MnCoCd2 (P4/mmm)

This crystal was modelled from MnCoZn2 (P4/mmm) by replacing Zn by Cd.

Method
VASP relaxed the cell in PBEsol, with PBE PAW potentials (Mn_pv, Co, Cd), a 520 eV cutoff, Gaussian smearing of 0.1 eV. A copy was also relaxed with the hybrid HSE06 (our DFT code).

Computing times, on virtual CPUs of a shared AMD EPYC server
Method | k-points | One run
PBEsol (VASP) | 10×10×10 | not given
rMS-RPBEl (VASP) | 10×10×10 | not given
r2SCAN (our DFT code) | 10×10×10 | 56 s on 2 CPUs
HSE06 (our DFT code) | 8×8×8 | 44 s on 8 CPUs
PBEsol+DMFT (w2dynamics) | 16×16×14 | not given
One run is the wall time to compute the 4-atom cell from scratch, at fixed geometry with those k-points, plus any analysis of its bands, orbitals and charges, which differs between methods. DMFT's k-points and times are for primitive cells, which can have fewer atoms, and one run covers its bands and all the iterations of its loop.

A machine-learned potential finds that this structure, once disturbed, distorts and gains at least 26 meV per atom. PBEsol: This metal's shear constants change too much with the k-mesh or smearing to give. The formation energy's elemental references include antiferromagnetic fcc Mn. The anisotropy is the energy with the spins across an axis, as a mean over such directions, less that with them along it. Here that axis is the crystal's main axis of symmetry. It is the spin-orbit part alone, with no dipolar or shape energy, for a perfectly ordered crystal at 0 K, from the magnetic force theorem on a finer k-mesh than the one listed (in the first method, 16×16×16). In tests on 17 metals, PBEsol gave the measured sign for 16, but came within a factor of two for only 10. HSE06 tends to make a metal's bands too wide and its moments too large, so a GGA is often nearer to measurement. Bulk MnCoCd2 was computed with parallel spins. At its relaxed geometry under PBEsol, the lower of two antiparallel starts ends within 15 meV per magnetic atom, so the true order is left open.

Properties
Method | Formation energy (eV/atom) | Spin moment per atom (μB) | Volume per atom (Å³) | Magnetocrystalline anisotropy (positive for an easy axis), in meV/atom
PBEsol | 0.318 | 1.22 | 15.55 | −0.022
HSE06 | n/a | 1.53 | n/a | n/a

It has no band gap in PBEsol, and the states at the Fermi level are mainly Co d and Mn d. It has none in HSE06 either. In GPAW, PBEsol gives a magnetocrystalline anisotropy (positive for an easy axis) of 0.000 meV/atom. rVV10 in our DFT code disagrees on the magnetocrystalline anisotropy (positive for an easy axis), giving −0.143 meV/atom. r2SCAN in our DFT code disagrees on the formation energy, giving 0.155 eV/atom. Dynamical mean-field theory (PBEsol+DMFT in w2dynamics; U = 7.3 eV and J = 0.88 eV on Co d; U = 6 eV and J = 0.76 eV on Mn d) describes the paramagnet at 600 K. Such results depend on U and J. The paramagnet is a bad metal, in which d electrons of Mn scatter too strongly to form quasiparticles, so it has no mass enhancement. It has unscreened d moments of up to 3.5 μB.

Stability
At 0 K, PBEsol finds no imaginary vibration at the zone centre, though HSE06 finds it unstable against strain. In PBEsol it is unstable against its elements.

Structure
data_MnCoCd2
_symmetry_space_group_name_H-M 'P4/mmm'
_symmetry_Int_Tables_number 123
_cell_length_a 3.934
_cell_length_b 3.934
_cell_length_c 4.02
_cell_angle_alpha 90
_cell_angle_beta 90
_cell_angle_gamma 90
loop_
_atom_site_label
_atom_site_fract_x
_atom_site_fract_y
_atom_site_fract_z
Mn1 0 0 0
Co1 0.5 0.5 0
Cd1 0 0.5 0.5